Relaxed structures from a DFT study of interstitial As in Si3N4 (P31c)

They can include metastable forms and reference structures, such as a clean host or a free molecule. Learned potentials proposed many of the starting structures, and made any amorphous part.

A periodic cell (AsN48Si36, charge -3), relaxed in r2SCAN:
85
Lattice="3.8763 -6.7139 5.6197 -7.7525 0 5.6197 -3.8763 -6.7139 -5.6197" pbc="T T T"
N -3.889 -6.754 -3.925
N -2.728 -8.9 -2.565
N -6.333 -6.715 -2.579
N -2.642 -4.642 -2.591
N -8.928 -6.876 -1.491
N -1.773 -11.139 -1.261
N -5.493 -4.441 -1.257
N -5.039 -9.373 -1.233
N -1.047 -6.428 -1.205
Si -2.574 -5.623 -1.15
N -1.184 -2.625 -1.242
Si -3.536 -8.477 -1.099
N -3.867 -6.763 -1.135
Si -5.502 -6.183 -1.14
Si -1.138 -10.122 0.037
Si -8.03 -7.147 0.027
Si -5.267 -3.3 0.02
Si -2.323 -2.909 0.016
Si -6.203 -9.585 0.054
Si -0.215 -7.27 0.054
N -2.561 -8.885 0.238
N -6.266 -6.858 0.225
N -2.692 -4.6 0.237
N -5.545 -9.075 1.579
N -1.034 -7.036 1.583
N -5.059 -4.114 1.565
N -1.726 -2.337 1.56
Si 0.19 -11.738 1.7
N -1.276 -10.836 1.659
Si -10.319 -7.882 1.688
Si -2.546 -7.903 1.65
Si -5.497 -7.352 1.684
N -8.736 -7.216 1.691
N -3.863 -6.753 1.68
Si -3.579 -5.045 1.666
Si -1.642 -0.603 1.661
N -0.034 -4.49 2.485
N -3.932 -11.25 2.555
N -7.753 -4.523 2.739
Si -4.144 -12.975 2.833
Si -0.231 -6.166 2.833
Si 1.541 -3.856 2.84
Si -9.115 -3.46 2.828
Si -1.363 -3.447 2.843
Si -2.386 -10.577 2.894
Si -5.267 -10.183 2.908
Si -7.981 -6.229 2.891
Si -6.189 -3.854 2.873
N -2.647 -4.605 3.047
N -6.613 -2.185 3.01
N -6.553 -11.326 3.051
N -2.689 -8.872 3.069
N -6.308 -6.675 3.052
N 1.406 -6.679 3.062
N -5.16 -9.087 4.269
N -1.03 -6.397 4.359
N -5.507 -4.393 4.38
Si -3.61 -8.39 4.454
N -3.863 -6.685 4.492
Si -5.499 -6.132 4.491
Si 2.268 -6.142 4.475
Si -2.561 -5.574 4.488
Si -7.443 -1.692 4.467
Si -6.325 -12.272 4.556
N -0.024 -8.979 5.324
N -7.7 -8.897 5.355
N -3.88 -2.22 5.399
Si -0.228 -7.284 5.614
As -4.504 -11.416 5.661
N -7.242 -11.17 5.735
Si -6.112 -9.72 5.683
Si -5.211 -3.257 5.662
N -2.648 -8.818 5.829
N 1.418 -6.77 5.849
N -6.339 -6.671 5.89
N -2.687 -4.575 5.866
N -6.538 -2.148 5.869
N -1.047 -7.04 7.106
N -5.629 -8.99 7.247
N -5.064 -4.114 7.183
Si -2.576 -7.851 7.276
Si -5.528 -7.283 7.299
N -3.889 -6.723 7.284
Si -3.578 -5.017 7.299
N -3.871 -6.725 10.101

A periodic cell (AsN48Si36, charge -1), relaxed in r2SCAN:
85
Lattice="3.8763 -6.7139 5.6197 -7.7525 0 5.6197 -3.8763 -6.7139 -5.6197" pbc="T T T"
N -3.937 -6.684 -4.009
N -2.883 -8.812 -2.672
N -6.374 -6.645 -2.62
N -2.671 -4.601 -2.6
N -5.063 -9.32 -1.284
N -8.783 -6.438 -1.281
N -5.593 -4.383 -1.284
N -1.165 -2.654 -1.284
N -1.733 -11.158 -1.217
Si -3.614 -8.382 -1.182
N -3.915 -6.684 -1.171
N -1.045 -6.353 -1.216
Si -5.546 -6.109 -1.194
Si -2.588 -5.572 -1.172
Si -1.41 -10.02 0.03
Si -6.168 -9.604 0
Si -7.986 -7.256 0.001
Si -0.221 -7.203 0.029
Si -5.217 -3.28 -0.007
Si -2.308 -2.88 -0.007
N -2.617 -8.791 0.179
N -6.342 -6.717 0.198
N -2.678 -4.556 0.205
N -5.452 -8.982 1.457
N -8.881 -6.947 1.458
N -5.023 -4.09 1.525
N -1.703 -2.307 1.524
Si 0.28 -11.716 1.635
N -1.188 -10.78 1.559
Si -10.386 -7.806 1.589
Si -2.535 -7.819 1.633
Si -5.443 -7.25 1.587
N -0.991 -7.015 1.558
N -3.82 -6.683 1.61
Si -3.538 -4.984 1.638
Si -1.674 -0.573 1.64
N -3.95 -11.123 2.52
N -7.778 -4.572 2.52
N 0.089 -4.451 2.521
Si -4.162 -12.812 2.792
Si -2.368 -10.52 2.818
Si -5.41 -10.075 2.847
Si -7.957 -6.358 2.845
Si -0.176 -6.124 2.818
Si -6.208 -3.913 2.793
Si 1.726 -3.715 2.844
Si -9.093 -3.506 2.818
Si -1.269 -3.423 2.791
N -6.439 -11.523 2.947
N -6.189 -6.526 2.944
N -2.651 -8.82 3.019
N 1.438 -6.726 3.02
N -2.572 -4.592 3
N -6.567 -2.197 3.001
As -7.751 -8.955 3.307
N -1 -6.397 4.336
N -5.54 -4.389 4.338
Si -6.444 -12.368 4.44
N -4.979 -9.352 4.406
Si -3.532 -8.407 4.449
N -3.833 -6.701 4.449
Si 2.238 -6.171 4.449
Si -5.453 -6.112 4.438
Si -2.519 -5.576 4.425
Si -7.447 -1.75 4.426
N -7.755 -8.955 5.339
N -0.002 -8.954 5.284
N -3.878 -2.241 5.382
Si -0.233 -7.275 5.613
Si -5.234 -3.289 5.622
Si -6.128 -9.642 5.65
N -6.591 -11.301 5.801
N -2.606 -8.834 5.825
N -6.304 -6.775 5.798
N 1.403 -6.757 5.826
N -2.649 -4.583 5.818
N -6.522 -2.135 5.818
N -1.033 -7.036 7.144
N -5.056 -4.222 7.078
N -5.582 -9.068 7.179
N -3.879 -6.784 7.231
Si -3.558 -5.095 7.208
Si -2.548 -7.878 7.259
Si -5.506 -7.329 7.254
N -3.888 -6.763 10.07

A periodic cell (AsN48Si36, charge +1), relaxed in r2SCAN:
85
Lattice="3.8763 -6.7139 5.6197 -7.7525 0 5.6197 -3.8763 -6.7139 -5.6197" pbc="T T T"
N -3.896 -6.725 -3.976
N -2.48 -8.83 -2.569
N -6.334 -6.701 -2.602
N -2.658 -4.596 -2.598
N -1.716 -11.148 -1.259
N -5.008 -9.323 -1.303
N -8.772 -6.412 -1.299
N -5.559 -4.41 -1.28
N -1.178 -2.624 -1.292
Si -3.547 -8.401 -1.151
N -3.865 -6.715 -1.181
N -1.025 -6.28 -1.198
Si -5.504 -6.141 -1.187
Si -2.58 -5.549 -1.158
Si -1.426 -10.049 0.041
Si -6.169 -9.599 -0.012
Si -7.964 -7.248 -0.027
Si -0.232 -7.161 0.044
Si -5.23 -3.283 -0.002
Si -2.317 -2.88 -0.011
N -2.64 -8.838 0.234
N -6.315 -6.748 0.195
N -2.697 -4.553 0.223
N -8.842 -6.935 1.447
N -5.55 -9.017 1.526
N -5.044 -4.096 1.527
N -1.681 -2.318 1.523
Si 0.313 -11.737 1.64
N -1.155 -10.805 1.55
Si -10.327 -7.806 1.564
Si -5.464 -7.265 1.612
N -1.009 -7.036 1.57
N -3.841 -6.706 1.624
Si -3.572 -4.997 1.642
Si -1.647 -0.591 1.638
Si -2.551 -7.836 1.66
N -3.86 -11.199 2.48
N -7.776 -4.518 2.499
N 0.002 -4.46 2.494
Si -4.101 -12.887 2.789
Si -2.303 -10.541 2.829
Si -5.212 -10.182 2.779
Si -7.968 -6.249 2.842
Si -0.209 -6.153 2.83
Si -6.207 -3.865 2.793
Si 1.601 -3.895 2.787
Si -9.107 -3.47 2.806
Si -1.364 -3.445 2.795
N -6.473 -11.372 2.982
N -2.675 -8.856 3.032
N 1.434 -6.684 3.011
N -6.237 -6.579 2.971
N -2.63 -4.597 3.024
N -6.559 -2.166 3.014
As -8.007 -8.756 3.273
N -5.072 -9.327 4.314
N -1.015 -6.396 4.346
N -5.556 -4.392 4.328
Si -6.433 -12.331 4.426
Si -5.475 -6.11 4.44
Si -2.547 -5.591 4.444
Si -7.449 -1.731 4.431
Si -3.569 -8.415 4.45
N -3.859 -6.714 4.457
Si 2.252 -6.174 4.452
N -0.013 -8.951 5.297
N -7.813 -8.931 5.26
N -3.879 -2.239 5.346
Si -6.159 -9.633 5.622
Si -0.227 -7.271 5.616
Si -5.233 -3.295 5.604
N -6.586 -11.293 5.804
N -2.648 -8.853 5.828
N -6.318 -6.759 5.807
N 1.419 -6.752 5.833
N -2.649 -4.576 5.823
N -6.529 -2.149 5.833
N -5.613 -9.043 7.147
N -1.032 -7.037 7.143
N -5.072 -4.21 7.087
Si -5.504 -7.304 7.248
Si -3.552 -5.057 7.226
Si -2.557 -7.868 7.256
N -3.872 -6.749 7.25
N -3.87 -6.738 10.071

A periodic cell (AsN48Si36, charge +3), relaxed in r2SCAN:
85
Lattice="3.8763 -6.7139 5.6197 -7.7525 0 5.6197 -3.8763 -6.7139 -5.6197" pbc="T T T"
N -3.898 -6.717 -3.992
N -2.68 -8.835 -2.606
N -6.35 -6.655 -2.619
N -2.701 -4.505 -2.593
N -1.733 -11.132 -1.314
N -5.066 -9.32 -1.303
N -8.815 -6.42 -1.298
N -1.057 -6.388 -1.307
N -5.58 -4.402 -1.308
N -1.196 -2.607 -1.312
Si -3.593 -8.412 -1.198
N -3.896 -6.707 -1.185
Si -5.527 -6.156 -1.178
Si -2.589 -5.591 -1.181
Si -1.384 -9.99 -0.054
Si -0.236 -7.263 -0.056
Si -6.206 -9.604 -0.023
Si -8 -7.267 -0.019
Si -5.322 -3.323 0.015
Si -2.261 -2.927 0.003
N -2.666 -8.843 0.192
N -6.357 -6.726 0.202
N -2.691 -4.578 0.203
N -1.168 -10.787 1.522
N -5.577 -9.03 1.507
N -1.036 -7.056 1.529
N -8.81 -7.008 1.509
N -5.031 -4.067 1.528
N -1.761 -2.302 1.52
Si 0.304 -11.749 1.592
Si -10.326 -7.839 1.62
Si -2.611 -7.841 1.584
Si -5.54 -7.303 1.621
N -3.902 -6.722 1.632
Si -3.579 -5.021 1.633
Si -1.655 -0.567 1.633
N -3.941 -11.202 2.452
N -7.752 -4.5 2.46
N -0.017 -4.436 2.451
Si -4.134 -12.892 2.808
Si -2.382 -10.626 2.773
Si -5.288 -10.161 2.777
Si -7.98 -6.189 2.78
Si -0.279 -6.076 2.773
Si -6.191 -3.828 2.812
Si 1.561 -3.792 2.776
Si -9.052 -3.454 2.775
Si -1.385 -3.424 2.802
N -6.552 -11.314 3.013
N -2.548 -8.866 3.035
N 1.326 -6.788 3.028
N -6.347 -6.71 3.014
N -2.629 -4.622 3.001
N -6.594 -2.148 3.009
As -0.093 -8.912 3.151
N -5.035 -9.342 4.305
N -1.058 -6.424 4.306
N -5.572 -4.407 4.323
Si -6.464 -12.315 4.425
Si -3.581 -8.417 4.448
N -3.893 -6.729 4.432
Si -5.524 -6.137 4.425
Si 2.22 -6.142 4.441
Si -2.603 -5.587 4.439
Si -7.453 -1.693 4.442
N -0.035 -8.949 5.154
N -7.775 -8.958 5.285
N -3.9 -2.24 5.295
Si -6.198 -9.618 5.569
Si -0.252 -7.181 5.635
Si -5.25 -3.274 5.599
N -6.556 -11.298 5.813
N -2.658 -8.837 5.83
N -6.358 -6.726 5.814
N 1.391 -6.729 5.825
N -2.681 -4.585 5.821
N -6.541 -2.124 5.822
N -5.616 -9.029 7.14
N -1.045 -7.062 7.146
N -5.066 -4.104 7.128
Si -5.522 -7.279 7.21
Si -3.592 -5.006 7.239
Si -2.597 -7.844 7.26
N -3.906 -6.713 7.25
N -3.914 -6.716 10.054

A periodic cell (AsN48Si36, charge -2, atomic moments summing to 0.6 μB), relaxed in r2SCAN:
85
Lattice="3.8763 -6.7139 5.6197 -7.7525 0 5.6197 -3.8763 -6.7139 -5.6197" pbc="T T T"
N -3.951 -6.685 -4.003
N -2.883 -8.791 -2.664
N -6.386 -6.646 -2.616
N -2.669 -4.604 -2.595
N -5.064 -9.307 -1.29
N -8.794 -6.445 -1.288
N -5.607 -4.386 -1.282
N -1.157 -2.663 -1.283
N -1.701 -11.135 -1.214
Si -3.609 -8.382 -1.17
N -3.919 -6.681 -1.161
N -1.041 -6.391 -1.213
Si -5.553 -6.112 -1.19
Si -2.573 -5.585 -1.171
Si -6.159 -9.591 0.003
Si -8.002 -7.254 0.004
Si -5.22 -3.281 -0.012
Si -2.306 -2.881 -0.013
Si -1.375 -10.002 0.052
Si -0.222 -7.242 0.052
N -2.61 -8.783 0.187
N -6.353 -6.715 0.204
N -2.672 -4.556 0.202
N -5.349 -8.972 1.412
N -8.942 -6.863 1.413
N -5.017 -4.087 1.522
N -1.707 -2.303 1.52
Si 0.272 -11.719 1.64
N -1.223 -10.829 1.567
Si -10.391 -7.797 1.586
Si -2.535 -7.81 1.639
Si -5.434 -7.25 1.586
N -1.016 -6.96 1.567
N -3.816 -6.669 1.617
Si -3.527 -4.978 1.64
Si -1.683 -0.568 1.641
N -3.979 -11.12 2.533
N -7.767 -4.601 2.533
N 0.109 -4.429 2.533
Si -4.176 -12.808 2.793
Si -2.392 -10.527 2.815
Si -5.464 -10.044 2.834
Si -7.958 -6.425 2.835
Si -0.17 -6.099 2.815
Si -6.207 -3.928 2.793
Si 1.783 -3.681 2.834
Si -9.074 -3.524 2.815
Si -1.254 -3.413 2.793
N -6.456 -11.53 2.955
As -7.757 -8.956 2.998
N -2.655 -8.821 3.024
N 1.44 -6.724 3.024
N -6.174 -6.54 2.954
N -2.564 -4.58 3.004
N -6.561 -2.208 3.005
N -0.996 -6.386 4.338
N -5.529 -4.395 4.331
N -5.016 -9.337 4.405
Si -3.552 -8.414 4.449
Si 2.241 -6.151 4.449
Si -2.518 -5.57 4.429
Si -7.441 -1.754 4.43
Si -6.448 -12.363 4.451
N -3.828 -6.7 4.458
Si -5.456 -6.118 4.45
N -0.002 -8.954 5.28
N -3.879 -2.24 5.364
N -7.755 -8.955 5.547
Si -0.233 -7.272 5.608
Si -5.227 -3.304 5.623
Si -6.161 -9.62 5.672
N -6.599 -11.298 5.808
N -2.611 -8.841 5.822
N -6.302 -6.782 5.807
N 1.4 -6.751 5.823
N -2.641 -4.574 5.824
N -6.518 -2.146 5.824
N -5.097 -4.314 7.033
N -1.033 -7.043 7.141
N -5.519 -9.075 7.186
N -3.869 -6.794 7.237
Si -3.563 -5.102 7.206
Si -2.548 -7.89 7.261
Si -5.498 -7.334 7.26
N -3.889 -6.769 10.079

A periodic cell (AsN48Si36, atomic moments summing to 0.6 μB), relaxed in r2SCAN:
85
Lattice="3.8763 -6.7139 5.6197 -7.7525 0 5.6197 -3.8763 -6.7139 -5.6197" pbc="T T T"
N -3.914 -6.7 -3.998
N -2.757 -8.842 -2.641
N -6.346 -6.685 -2.609
N -2.669 -4.594 -2.596
N -1.72 -11.132 -1.266
N -5.052 -9.329 -1.285
N -8.773 -6.423 -1.287
N -5.573 -4.4 -1.284
N -1.175 -2.632 -1.286
Si -3.592 -8.401 -1.184
N -3.891 -6.704 -1.179
N -1.04 -6.316 -1.199
Si -5.522 -6.13 -1.189
Si -2.588 -5.562 -1.164
Si -1.413 -10.027 0.021
Si -6.179 -9.602 0
Si -7.979 -7.251 -0.001
Si -0.223 -7.184 0.035
Si -5.224 -3.281 -0.004
Si -2.316 -2.881 -0.009
N -2.631 -8.816 0.193
N -6.327 -6.738 0.198
N -2.695 -4.554 0.215
N -1.164 -10.792 1.541
N -5.502 -9.007 1.504
N -8.861 -6.952 1.467
N -5.038 -4.09 1.526
N -1.701 -2.312 1.524
Si 0.303 -11.727 1.634
Si -10.362 -7.817 1.591
Si -2.544 -7.834 1.634
Si -5.449 -7.255 1.601
N -1.001 -7.04 1.564
N -3.826 -6.699 1.61
Si -3.563 -4.992 1.64
Si -1.654 -0.581 1.633
N -3.876 -11.185 2.486
N -7.781 -4.549 2.519
N 0.006 -4.476 2.498
Si -4.118 -12.871 2.794
Si -2.315 -10.533 2.817
Si -5.244 -10.161 2.797
Si -0.206 -6.157 2.825
Si -6.211 -3.895 2.798
Si 1.591 -3.819 2.795
Si -9.098 -3.488 2.817
Si -1.344 -3.436 2.798
N -6.189 -6.511 2.945
Si -7.956 -6.314 2.857
N -6.445 -11.428 2.968
N -2.664 -8.844 3.017
N 1.431 -6.704 3.014
N -2.623 -4.595 3.02
N -6.569 -2.182 3.005
As -7.77 -8.816 3.313
N -5.019 -9.354 4.35
N -1.014 -6.398 4.346
N -5.547 -4.383 4.345
Si -6.432 -12.345 4.432
Si -3.547 -8.412 4.444
Si 2.246 -6.159 4.443
Si -5.459 -6.102 4.44
Si -2.54 -5.584 4.441
Si -7.45 -1.734 4.426
N -3.845 -6.711 4.455
N -7.766 -8.942 5.318
N -0.009 -8.949 5.288
N -3.882 -2.236 5.371
Si -6.131 -9.64 5.642
Si -0.228 -7.271 5.615
Si -5.239 -3.28 5.62
N -6.576 -11.298 5.804
N -2.629 -8.842 5.824
N -6.307 -6.763 5.802
N 1.413 -6.744 5.825
N -2.661 -4.578 5.828
N -6.529 -2.131 5.821
N -1.032 -7.04 7.145
N -5.073 -4.191 7.103
N -5.581 -9.053 7.163
N -3.876 -6.755 7.246
Si -3.564 -5.061 7.231
Si -2.557 -7.871 7.258
Si -5.503 -7.314 7.251
N -3.879 -6.74 10.063

A periodic cell (AsN48Si36, charge +2, atomic moments summing to 0.6 μB), relaxed in r2SCAN:
85
Lattice="3.8763 -6.7139 5.6197 -7.7525 0 5.6197 -3.8763 -6.7139 -5.6197" pbc="T T T"
N -3.882 -6.728 -3.969
N -2.473 -8.86 -2.563
N -6.325 -6.706 -2.597
N -2.626 -4.607 -2.604
N -1.712 -11.14 -1.268
N -5.008 -9.335 -1.304
N -8.773 -6.404 -1.291
N -1.019 -6.372 -1.28
N -5.55 -4.411 -1.277
N -1.169 -2.608 -1.289
N -3.86 -6.726 -1.18
Si -5.498 -6.142 -1.183
Si -2.572 -5.574 -1.17
Si -3.551 -8.414 -1.147
Si -6.167 -9.608 -0.016
Si -7.957 -7.255 -0.031
Si -0.229 -7.17 0.034
Si -5.228 -3.277 -0.004
Si -2.31 -2.888 -0.011
Si -1.438 -10.057 0.051
N -2.644 -8.845 0.237
N -6.318 -6.74 0.202
N -2.664 -4.577 0.215
N -5.562 -9.025 1.53
N -8.795 -6.975 1.498
N -1.022 -7.044 1.547
N -5.035 -4.095 1.525
N -1.679 -2.32 1.522
Si 0.32 -11.739 1.643
N -1.145 -10.804 1.556
Si -10.318 -7.814 1.583
Si -5.486 -7.277 1.617
N -3.864 -6.711 1.634
Si -3.567 -5.006 1.634
Si -1.642 -0.593 1.638
Si -2.567 -7.842 1.661
N -3.853 -11.206 2.484
N -0.03 -4.478 2.477
N -7.756 -4.434 2.471
Si -4.089 -12.894 2.794
Si -2.299 -10.543 2.836
Si -5.189 -10.18 2.783
Si -0.228 -6.17 2.825
Si -7.973 -6.1 2.785
Si 1.551 -3.934 2.783
Si -6.173 -3.808 2.794
Si -9.119 -3.428 2.811
Si -1.384 -3.448 2.793
N -6.498 -11.323 3.003
N -2.679 -8.858 3.034
N -6.324 -6.656 2.997
N 1.428 -6.666 3.009
N -2.643 -4.602 3.026
N -6.533 -2.128 3.029
As -8.008 -8.872 3.267
N -5.065 -9.326 4.318
N -1.029 -6.411 4.341
N -5.569 -4.397 4.325
Si -6.431 -12.322 4.433
N -3.88 -6.715 4.45
Si -5.497 -6.12 4.435
Si -2.559 -5.598 4.443
Si -7.44 -1.711 4.439
Si -3.567 -8.412 4.455
Si 2.25 -6.171 4.455
N -7.806 -8.947 5.231
N -0.005 -8.954 5.301
N -3.875 -2.241 5.332
Si -6.141 -9.64 5.626
Si -0.225 -7.271 5.615
Si -5.23 -3.287 5.598
N -6.567 -11.296 5.817
N -2.645 -8.845 5.834
N -6.331 -6.738 5.816
N 1.421 -6.745 5.835
N -2.654 -4.58 5.823
N -6.517 -2.137 5.838
N -5.627 -9.022 7.147
N -1.03 -7.022 7.142
N -5.052 -4.158 7.119
Si -5.509 -7.287 7.249
Si -3.546 -5.05 7.228
Si -2.552 -7.848 7.254
N -3.876 -6.736 7.253
N -3.87 -6.723 10.073

A periodic cell (AsN48Si36, charge -5), relaxed in r2SCAN:
85
Lattice="3.8763 -6.7139 5.6197 -7.7525 0 5.6197 -3.8763 -6.7139 -5.6197" pbc="T T T"
N -3.901 -6.707 -3.985
N -6.39 -6.624 -2.654
N -2.793 -8.838 -2.637
N -2.622 -4.618 -2.619
N -5.058 -9.325 -1.266
N -1.021 -6.413 -1.287
N -5.58 -4.391 -1.265
N -1.128 -2.675 -1.307
Si -3.591 -8.418 -1.184
N -3.904 -6.692 -1.176
N -8.696 -6.487 -1.202
Si -5.557 -6.137 -1.228
Si -2.568 -5.597 -1.187
N -2.035 -11.073 -0.997
N -0.057 -8.949 -0.008
Si -7.938 -7.329 0.035
Si -0.246 -7.261 0.036
Si -5.2 -3.251 -0.031
Si -2.277 -2.859 -0.018
Si -1.443 -9.974 0.108
Si -6.168 -9.671 0.06
N -2.628 -8.712 0.223
N -6.314 -6.733 0.205
N -2.652 -4.558 0.188
N -5.298 -8.987 1.424
N -8.855 -6.931 1.478
N -1.066 -6.903 1.528
N -5.001 -4.06 1.493
N -1.684 -2.31 1.525
Si 0.29 -11.736 1.619
N -1.16 -10.8 1.618
Si -10.346 -7.854 1.618
Si -5.448 -7.296 1.595
N -3.854 -6.641 1.646
Si -3.518 -4.963 1.645
Si -1.679 -0.536 1.586
Si -2.559 -7.768 1.655
N -3.88 -11.083 2.506
N -7.748 -4.513 2.461
N 0.073 -4.469 2.56
Si -6.179 -3.834 2.742
Si -4.313 -12.734 2.784
Si -2.332 -10.51 2.834
Si -5.432 -10.144 2.823
As -7.656 -9.41 2.849
Si -7.958 -6.229 2.781
Si -0.196 -6.125 2.821
Si -9.09 -3.466 2.768
Si -1.253 -3.436 2.819
N -6.093 -11.831 2.921
Si 1.874 -3.855 2.865
N -2.615 -8.795 3.038
N 1.36 -6.836 2.986
N -6.273 -6.643 2.962
N -2.59 -4.577 3.022
N -6.54 -2.154 2.98
Si 2.396 -5.956 4.162
N -5.542 -4.398 4.227
N -1.029 -6.417 4.335
N -4.978 -9.352 4.384
N -3.862 -6.703 4.433
Si -5.487 -6.12 4.426
Si -7.424 -1.727 4.423
Si -6.357 -12.435 4.489
Si -3.548 -8.405 4.451
Si -2.542 -5.556 4.5
N 0.025 -8.956 5.245
N -3.859 -2.28 5.303
Si -6.217 -9.617 5.571
Si -0.147 -7.243 5.578
Si -5.237 -3.326 5.57
N 1.494 -6.774 5.721
N -6.589 -11.311 5.79
N -2.601 -8.831 5.819
N -6.333 -6.819 5.75
N -6.485 -2.114 5.789
N -2.676 -4.607 5.88
N -5.365 -4.39 6.835
N -5.541 -9.082 7.115
N -0.986 -7.075 7.102
Si -2.562 -7.804 7.224
Si -5.511 -7.332 7.218
N -3.907 -6.772 7.229
Si -3.832 -4.954 7.618
N -3.828 -6.781 10.124

A periodic cell (AsN48Si36, charge -4, atomic moments summing to 0.4 μB), relaxed in r2SCAN:
85
Lattice="3.8763 -6.7139 5.6197 -7.7525 0 5.6197 -3.8763 -6.7139 -5.6197" pbc="T T T"
N -3.918 -6.702 -3.99
N -2.813 -8.816 -2.627
N -6.403 -6.629 -2.628
N -2.628 -4.614 -2.615
N -5.078 -9.325 -1.256
N -1.021 -6.417 -1.288
N -5.565 -4.391 -1.274
N -1.14 -2.656 -1.295
Si -3.613 -8.414 -1.167
N -3.91 -6.694 -1.167
N -8.725 -6.499 -1.192
Si -5.564 -6.135 -1.212
Si -2.569 -5.601 -1.186
N -1.893 -11.125 -1.124
Si -7.954 -7.334 0.04
Si -0.232 -7.268 0.022
Si -5.203 -3.26 -0.03
Si -2.283 -2.879 -0.01
Si -1.404 -9.993 0.055
Si -6.188 -9.648 0.079
N -2.616 -8.757 0.205
N -6.327 -6.737 0.213
N -2.648 -4.569 0.196
N -5.269 -8.982 1.419
N -8.862 -6.932 1.491
N -1.038 -6.933 1.53
N -5.005 -4.067 1.498
N -1.708 -2.308 1.535
Si 0.3 -11.731 1.614
N -1.155 -10.803 1.577
Si -10.353 -7.832 1.622
Si -2.549 -7.792 1.644
Si -5.449 -7.296 1.6
N -3.844 -6.656 1.64
Si -3.526 -4.977 1.645
Si -1.689 -0.552 1.646
N -3.851 -11.082 2.493
N -7.754 -4.501 2.469
N 0.051 -4.438 2.56
Si -4.326 -12.723 2.801
Si -2.31 -10.507 2.821
Si -5.386 -10.137 2.824
As -7.639 -9.464 2.776
Si -7.96 -6.216 2.782
Si -0.194 -6.104 2.813
Si -6.182 -3.832 2.752
Si 1.798 -3.774 2.805
Si -9.096 -3.455 2.78
Si -1.29 -3.425 2.83
N -6.035 -11.842 2.898
N -2.6 -8.797 3.038
N 1.413 -6.733 3.004
N -6.278 -6.646 2.969
N -2.599 -4.584 3.025
N -6.55 -2.149 2.99
N -5.552 -4.4 4.241
N -1.018 -6.41 4.334
N -4.967 -9.352 4.394
N -3.861 -6.707 4.429
Si -5.49 -6.123 4.427
Si 2.27 -6.101 4.393
Si -7.431 -1.716 4.425
Si -6.375 -12.413 4.464
Si -3.538 -8.408 4.451
Si -2.546 -5.572 4.477
N 0.026 -8.962 5.247
N -3.886 -2.289 5.298
N -7.787 -8.956 5.531
Si -6.188 -9.607 5.596
Si -0.2 -7.271 5.598
Si -5.268 -3.338 5.59
N -6.576 -11.303 5.787
N -2.593 -8.829 5.822
N -6.326 -6.813 5.763
N 1.444 -6.777 5.785
N -6.509 -2.109 5.805
N -2.674 -4.612 5.864
N -5.381 -4.434 6.855
N -5.554 -9.047 7.144
N -0.99 -7.083 7.117
Si -2.562 -7.808 7.234
Si -5.483 -7.284 7.225
N -3.878 -6.743 7.219
Si -3.669 -4.904 7.432
N -3.875 -6.751 10.098

A periodic cell (AsN48Si36, charge +3), relaxed in r2SCAN:
85
Lattice="3.8763 -6.7139 5.6197 -7.7525 0 5.6197 -3.8763 -6.7139 -5.6197" pbc="T T T"
N -3.873 -6.711 -4.016
N -2.675 -8.842 -2.634
N -6.337 -6.694 -2.633
N -2.643 -4.577 -2.641
N -1.755 -11.121 -1.318
N -5.016 -9.345 -1.301
N -8.788 -6.413 -1.322
N -1.007 -6.358 -1.295
Si -2.596 -5.59 -1.265
N -5.551 -4.392 -1.331
N -1.138 -2.646 -1.3
Si -3.558 -8.405 -1.201
N -3.884 -6.7 -1.201
Si -5.524 -6.119 -1.212
Si -0.235 -7.357 -0.058
Si -7.962 -7.241 -0.05
Si -5.273 -3.262 -0.06
Si -2.365 -2.762 -0.057
Si -1.369 -10.003 -0.036
Si -6.176 -9.595 -0.018
N -2.607 -8.798 0.165
N -6.328 -6.712 0.18
N -2.478 -4.553 0.204
As -0.235 -4.545 0.308
N -1.17 -10.819 1.481
N -5.548 -9.014 1.489
N -8.787 -7.025 1.485
N -1.035 -6.982 1.464
N -5.002 -4.077 1.464
N -1.684 -2.304 1.486
Si 0.306 -11.722 1.584
Si -10.317 -7.829 1.599
Si -2.58 -7.833 1.601
Si -5.502 -7.285 1.59
N -3.869 -6.69 1.592
Si -3.555 -5.004 1.625
Si -1.627 -0.548 1.61
N -0.031 -4.472 2.334
N -3.88 -11.181 2.461
N -7.748 -4.463 2.458
Si -7.957 -6.155 2.727
Si -6.166 -3.802 2.737
Si -9.109 -3.433 2.731
Si -4.106 -12.867 2.769
Si -2.309 -10.531 2.76
Si -5.231 -10.148 2.766
Si -0.228 -6.232 2.804
Si 1.623 -3.784 2.775
Si -1.425 -3.384 2.813
N -6.52 -11.298 2.99
N -2.654 -8.834 2.985
N -6.331 -6.692 2.979
N 1.411 -6.698 2.986
N -2.641 -4.58 3.001
N -6.535 -2.122 2.978
N -5.041 -9.317 4.292
N -1.025 -6.362 4.312
N -5.584 -4.393 4.293
Si -6.429 -12.297 4.404
Si -3.569 -8.412 4.405
N -3.88 -6.708 4.413
Si -5.497 -6.137 4.381
Si 2.24 -6.141 4.412
Si -2.576 -5.577 4.43
Si -7.413 -1.668 4.386
N -7.749 -8.997 5.236
N -0.049 -8.935 5.231
N -3.861 -2.215 5.254
Si -6.164 -9.631 5.562
Si -0.242 -7.243 5.593
Si -5.173 -3.261 5.559
N -6.53 -11.303 5.8
N -2.655 -8.822 5.798
N 1.426 -6.781 5.781
N -6.386 -6.667 5.8
N -2.689 -4.562 5.799
N -6.542 -2.177 5.808
N -5.58 -9.008 7.095
N -1.041 -7.002 7.108
N -5.05 -4.097 7.095
Si -2.569 -7.82 7.21
Si -5.509 -7.282 7.218
N -3.892 -6.704 7.22
Si -3.56 -5.01 7.228
N -3.88 -6.703 10.031
